Relaxed structures: SrPt2GaAl

In SrPt2GaAl, one Pt atom in 10 was replaced by Pd, Ir or Au. All runs used one cell of 25 atoms, in which the atoms and the lattice relaxed.

SrPt2GaAl (I-4m2), relaxed in HISS:
{"group": "I-4m2", "cell": {"a": 4.22, "c": 11.179}, "sites": [["Al", "2d", 0, 0.5, 0.75], ["Ga", "2c", 0, 0.5, 0.25], ["Pt", "4e", 0, 0, 0.3742], ["Sr", "2a", 0, 0, 0]]}

Pd substituting for Pt in SrPt2GaAl (I-4m2), 1 in 10, relaxed in r2SCAN:
25
Lattice="-6.3409 -2.1153 5.5774 2.1141 -6.3474 5.5774 -2.1141 6.3474 5.5774" pbc="T T T"
Sr 0.001 -0.003 0.007
Al 0 -2.116 2.786
Ga -2.126 0 2.788
Pt -0.012 -0.002 4.176
Sr -2.112 -2.115 5.581
Sr -2.115 2.119 5.585
Pt -4.224 -4.237 6.968
Pt -0.004 -4.235 6.966
Pt -4.227 0 7.012
Pt -4.231 4.238 6.968
Al -2.112 -4.225 8.354
Ga -4.232 -2.129 8.369
Ga 0 -2.116 8.36
Al -6.356 0.004 8.37
Al -2.099 -0.003 8.37
Ga -4.223 2.13 8.369
Pd -2.113 -6.347 9.776
Pt -2.11 -2.124 9.756
Pt -6.344 2.125 9.756
Pt -2.102 2.118 9.754
Sr -4.227 0 11.142
Sr -4.228 -4.232 11.158
Pt -6.336 -2.111 12.543
Al -4.228 -2.121 13.932
Ga -6.329 0 13.942

Pd substituting for Pt in SrPt2GaAl (I-4m2), 1 in 10, relaxed in PBEsol:
25
Lattice="-6.3068 -2.1035 5.5344 2.1027 -6.3116 5.5344 -2.1027 6.3116 5.5344" pbc="T T T"
Sr 0.001 -0.002 0.007
Al 0 -2.104 2.765
Ga -2.114 0 2.768
Pt -0.009 -0.002 4.163
Sr -2.101 -2.103 5.538
Sr -2.104 2.106 5.541
Pt -4.201 -4.213 6.896
Pt -0.003 -4.212 6.895
Pt -4.205 0 6.933
Pt -4.208 4.214 6.896
Al -2.101 -4.204 8.293
Ga -4.208 -2.115 8.304
Ga 0 -2.104 8.296
Al -6.319 0.003 8.304
Al -2.09 -0.002 8.304
Ga -4.201 2.116 8.304
Pd -2.102 -6.311 9.715
Pt -2.099 -2.111 9.699
Pt -6.31 2.112 9.699
Pt -2.093 2.106 9.697
Sr -4.205 -4.208 11.073
Sr -4.205 0 11.057
Pt -6.303 -2.099 12.429
Al -4.206 -2.107 13.827
Ga -6.295 0 13.837

Pd substituting for Pt in SrPt2GaAl (I-4m2), 1 in 10, relaxed in HISS:
25
Lattice="-6.3311 -2.1124 5.5932 2.1107 -6.3384 5.5932 -2.1107 6.3384 5.5932" pbc="T T T"
Al 0 -2.113 2.794
Ga -2.116 -0.001 2.786
Pt -0.015 -0.004 4.18
Sr -6.327 -2.115 5.6
Sr -2.109 -2.109 5.597
Sr -2.115 2.116 5.6
Pt -4.216 -4.231 6.994
Pt -0.005 -4.23 6.993
Pt -4.225 4.232 6.994
Pt -4.221 0 7.061
Al -2.109 -4.214 8.371
Ga -4.227 -2.132 8.397
Ga 0 -2.113 8.383
Al -6.352 0.005 8.398
Al -2.09 -0.004 8.398
Ga -4.215 2.132 8.397
Pd -2.11 -6.338 9.795
Pt -2.106 -2.125 9.775
Pt -6.336 2.125 9.775
Pt -2.096 2.117 9.773
Sr -4.222 -4.229 11.19
Sr -4.221 0 11.172
Pt -6.325 -2.108 12.586
Al -4.222 -2.124 13.964
Ga -6.326 0.001 13.973

Pd substituting for Pt in SrPt2GaAl (I-4m2), 1 in 10, relaxed in HSE06:
25
Lattice="-6.351 -2.1189 5.5905 2.1174 -6.3579 5.5905 -2.1174 6.3579 5.5905" pbc="T T T"
Al 0 -2.119 2.793
Ga -2.125 0 2.789
Pt -0.013 -0.003 4.182
Sr -6.349 -2.122 5.597
Sr -2.115 -2.117 5.594
Sr -2.12 2.123 5.597
Pt -4.23 -4.243 6.988
Pt -0.004 -4.242 6.987
Pt -4.234 0 7.042
Pt -4.238 4.244 6.988
Al -2.115 -4.229 8.37
Ga -4.24 -2.135 8.391
Ga 0 -2.119 8.38
Al -6.368 0.004 8.392
Al -2.101 -0.004 8.392
Ga -4.229 2.135 8.391
Pd -2.117 -6.358 9.791
Pt -2.113 -2.129 9.774
Pt -6.355 2.13 9.774
Pt -2.104 2.122 9.773
Sr -4.235 -4.24 11.185
Sr -4.234 0 11.169
Pt -6.347 -2.115 12.578
Al -4.236 -2.129 13.961
Ga -6.343 0.001 13.97

Ir substituting for Pt in SrPt2GaAl (I-4m2), 1 in 10, relaxed in r2SCAN:
25
Lattice="-6.3319 -2.1086 5.57 2.1113 -6.328 5.57 -2.1113 6.328 5.57" pbc="T T T"
Al 0 -2.109 2.782
Ga -2.161 -0.003 2.816
Pt -0.008 0.006 4.167
Sr -2.102 -2.125 5.57
Sr -2.098 2.12 5.57
Pt -4.221 0 6.906
Pt -4.22 -4.212 6.961
Pt 0.005 -4.221 6.959
Pt -0.005 0.003 6.959
Pt -4.223 4.213 6.961
Ga -4.224 -2.096 8.348
Al -6.323 0.002 8.343
Al -2.119 -0.001 8.343
Ga -4.219 2.097 8.348
Al -2.108 -4.26 8.381
Ga 0 -2.109 8.351
Pt -2.114 -2.111 9.739
Pt -6.329 2.112 9.739
Pt -2.103 2.103 9.737
Ir -2.11 -6.328 9.788
Sr -4.229 -4.202 11.14
Sr -4.221 0 11.136
Sr -0.013 -0.01 11.14
Al -4.223 -2.067 13.951
Ga -6.282 0.004 13.956

Ir substituting for Pt in SrPt2GaAl (I-4m2), 1 in 10, relaxed in PBEsol:
25
Lattice="-6.2956 -2.097 5.5335 2.0992 -6.2929 5.5335 -2.0992 6.2929 5.5335" pbc="T T T"
Al 0 -2.098 2.764
Ga -2.143 -0.002 2.793
Pt -0.007 0.006 4.16
Sr -2.093 -2.109 5.532
Sr -2.09 2.105 5.532
Pt -4.196 -4.189 6.897
Pt 0.005 -4.197 6.895
Pt -4.197 0 6.851
Pt -0.005 0.002 6.895
Pt -4.198 4.19 6.897
Al -2.096 -4.23 8.323
Ga -4.199 -2.087 8.295
Ga 0 -2.098 8.296
Al -6.289 0.001 8.29
Al -2.106 0 8.29
Ga -4.196 2.088 8.295
Ir -2.098 -6.293 9.734
Pt -2.101 -2.099 9.696
Pt -6.293 2.099 9.696
Pt -2.092 2.092 9.694
Sr -4.202 -4.183 11.065
Sr -4.197 0 11.064
Sr -0.009 -0.007 11.066
Al -4.199 -2.062 13.857
Ga -6.252 0.003 13.86

Ir substituting for Pt in SrPt2GaAl (I-4m2), 1 in 10, relaxed in HISS:
25
Lattice="-6.3155 -2.1018 5.5897 2.1065 -6.3094 5.5897 -2.1065 6.3094 5.5897" pbc="T T T"
Al 0 -2.103 2.789
Ga -2.166 -0.002 2.83
Pt -0.011 0.005 4.17
Sr -2.097 -2.121 5.59
Sr -2.09 2.113 5.591
Pt -4.211 0.001 6.939
Pt -4.207 -4.2 6.993
Pt 0.005 -4.211 6.99
Pt -0.004 0.005 6.99
Pt -4.214 4.202 6.993
Al -2.102 -4.258 8.416
Ga -4.212 -2.09 8.378
Ga 0 -2.103 8.377
Al -6.308 0.002 8.37
Al -2.113 -0.001 8.37
Ga -4.209 2.092 8.378
Ir -2.104 -6.309 9.821
Pt -2.106 -2.107 9.763
Pt -6.316 2.108 9.763
Pt -2.094 2.098 9.76
Sr -4.217 -4.187 11.18
Sr -4.211 0.001 11.17
Sr -0.015 -0.01 11.18
Al -4.212 -2.049 14.006
Ga -6.256 0.004 14.009

Ir substituting for Pt in SrPt2GaAl (I-4m2), 1 in 10, relaxed in HSE06:
25
Lattice="-6.3379 -2.1097 5.5866 2.1136 -6.3318 5.5866 -2.1136 6.3318 5.5866" pbc="T T T"
Al 0 -2.111 2.789
Ga -2.167 -0.002 2.827
Pt -0.008 0.005 4.174
Sr -2.106 -2.126 5.586
Sr -2.1 2.119 5.587
Pt -4.225 0.001 6.931
Pt -4.223 -4.216 6.986
Pt 0.005 -4.225 6.984
Pt -0.004 0.004 6.984
Pt -4.228 4.217 6.986
Al -2.11 -4.268 8.41
Ga -4.226 -2.098 8.373
Ga 0 -2.111 8.374
Al -6.33 0.001 8.367
Al -2.121 0 8.367
Ga -4.224 2.099 8.373
Ir -2.112 -6.331 9.813
Pt -2.114 -2.113 9.763
Pt -6.336 2.114 9.763
Pt -2.105 2.105 9.76
Sr -4.232 -4.204 11.173
Sr -4.225 0.001 11.167
Sr -0.013 -0.009 11.173
Al -4.227 -2.063 13.996
Ga -6.284 0.003 14

Au substituting for Pt in SrPt2GaAl (I-4m2), 1 in 10, relaxed in r2SCAN:
25
Lattice="-6.3703 -2.1291 5.5602 2.1229 -6.3858 5.5602 -2.1229 6.3858 5.5602" pbc="T T T"
Ga -2.064 0.003 2.736
Al 0 -2.129 2.783
Sr -6.361 -2.135 5.561
Sr -2.12 -2.121 5.556
Sr -2.132 2.135 5.561
Pt -0.002 -4.253 6.949
Pt 0.002 -0.005 6.949
Pt -4.246 -4.257 6.956
Pt -4.247 0 7.018
Pt -4.247 4.256 6.956
Al -2.121 -4.186 8.304
Ga 0 -2.129 8.339
Ga -4.246 -2.14 8.351
Al -6.384 0 8.352
Al -2.109 -0.001 8.352
Ga -4.247 2.14 8.351
Au -2.124 -6.386 9.749
Pt -6.367 -2.132 9.734
Pt -2.119 -2.12 9.738
Pt -6.375 2.12 9.738
Pt -2.127 2.132 9.734
Sr -4.251 -4.266 11.116
Sr -4.247 0 11.123
Al -4.249 -2.201 13.864
Ga -6.429 -0.003 13.856

Au substituting for Pt in SrPt2GaAl (I-4m2), 1 in 10, relaxed in PBEsol:
25
Lattice="-6.3353 -2.1163 5.5199 2.1119 -6.3494 5.5199 -2.1119 6.3494 5.5199" pbc="T T T"
Ga -2.061 0.002 2.719
Al 0 -2.116 2.762
Pt 0.001 -0.003 4.159
Sr -2.107 -2.112 5.519
Sr -2.117 2.124 5.523
Pt -4.223 -4.232 6.886
Pt -0.001 -4.229 6.881
Pt -4.224 0 6.949
Pt 0.001 -0.004 6.881
Pt -4.224 4.232 6.886
Al -2.11 -4.172 8.245
Ga -4.224 -2.128 8.29
Ga 0 -2.116 8.278
Al -6.35 0.002 8.291
Al -2.097 -0.002 8.291
Ga -4.223 2.128 8.29
Au -2.112 -6.349 9.699
Pt -2.107 -2.111 9.682
Pt -6.34 2.111 9.682
Pt -2.113 2.12 9.679
Sr -4.229 -4.237 11.038
Sr -4.224 0 11.038
Sr -8.442 4.226 11.043
Al -4.226 -2.177 13.765
Ga -6.386 -0.002 13.759

Au substituting for Pt in SrPt2GaAl (I-4m2), 1 in 10, relaxed in HISS:
25
Lattice="-6.356 -2.1271 5.5792 2.1169 -6.376 5.5792 -2.1169 6.376 5.5792" pbc="T T T"
Ga -2.059 0.002 2.741
Al -0.001 -2.126 2.793
Pt 0 -0.002 4.179
Sr -2.111 -2.121 5.574
Sr -2.125 2.136 5.581
Pt -4.236 -4.25 6.989
Pt -0.003 -4.247 6.981
Pt -4.237 -0.001 7.048
Pt 0.002 -0.004 6.981
Pt -4.238 4.248 6.989
Al -2.116 -4.173 8.328
Ga -4.239 -2.137 8.38
Ga -0.001 -2.126 8.366
Al -6.37 0.001 8.38
Al -2.104 -0.003 8.38
Ga -4.235 2.135 8.38
Au -2.12 -6.377 9.792
Pt -2.115 -2.118 9.763
Pt -6.359 2.116 9.763
Pt -2.118 2.127 9.759
Sr -4.246 -4.258 11.154
Sr -4.237 -0.001 11.162
Sr -8.466 4.238 11.16
Al -4.241 -2.205 13.907
Ga -6.415 -0.004 13.9

Au substituting for Pt in SrPt2GaAl (I-4m2), 1 in 10, relaxed in HSE06:
25
Lattice="-6.3748 -2.1325 5.5806 2.1239 -6.3942 5.5806 -2.1239 6.3942 5.5806" pbc="T T T"
Ga -2.068 0.001 2.743
Al 0 -2.132 2.793
Pt -0.001 -0.003 4.184
Sr -2.118 -2.127 5.577
Sr -2.131 2.142 5.582
Pt -4.249 -4.261 6.985
Pt -0.002 -4.259 6.978
Pt -4.25 -0.001 7.049
Pt 0.001 -0.004 6.978
Pt -4.251 4.26 6.985
Al -2.122 -4.189 8.33
Ga -4.252 -2.143 8.383
Ga 0 -2.132 8.368
Al -6.389 0.002 8.383
Al -2.11 -0.003 8.383
Ga -4.248 2.142 8.383
Au -2.126 -6.395 9.797
Pt -2.12 -2.125 9.768
Pt -6.379 2.124 9.768
Pt -2.124 2.134 9.765
Sr -4.258 -4.269 11.158
Sr -4.25 -0.001 11.162
Sr -8.492 4.251 11.163
Al -4.253 -2.206 13.911
Ga -6.431 -0.003 13.904
